Relaxed structures: BaYbFe4O7

In BaYbFe4O7, every Yb atom was replaced by La, Eu or Er. Each began in the structure of BaYbFe4O7, and the atoms and the lattice relaxed within its symmetry.

BaYbFe4O7 (I-4), spin-polarized, unstable to distortion according to a learned potential, relaxed in r2SCAN (VASP):
{"group": "I-4", "cell": {"a": 6.223, "c": 9.094}, "sites": [["Ba", "2a", 0, 0, 0], ["Fe", "8g", 0.024, 0.7376, 0.3656], ["O", "2b", 0, 0, 0.5], ["O", "4f", 0, 0.5, 0.0019], ["O", "8g", 0.2001, 0.2048, 0.2257], ["Yb", "2d", 0, 0.5, 0.75]]}

BaYbFe4O7 (I-4), spin-polarized, unstable to distortion according to a learned potential, relaxed in PBEsol (VASP):
{"group": "I-4", "cell": {"a": 6.195, "c": 9.025}, "sites": [["Ba", "2a", 0, 0, 0], ["Fe", "8g", 0.0241, 0.7392, 0.366], ["O", "2b", 0, 0, 0.5], ["O", "4f", 0, 0.5, 0.0025], ["O", "8g", 0.1985, 0.2026, 0.2248], ["Yb", "2d", 0, 0.5, 0.75]]}
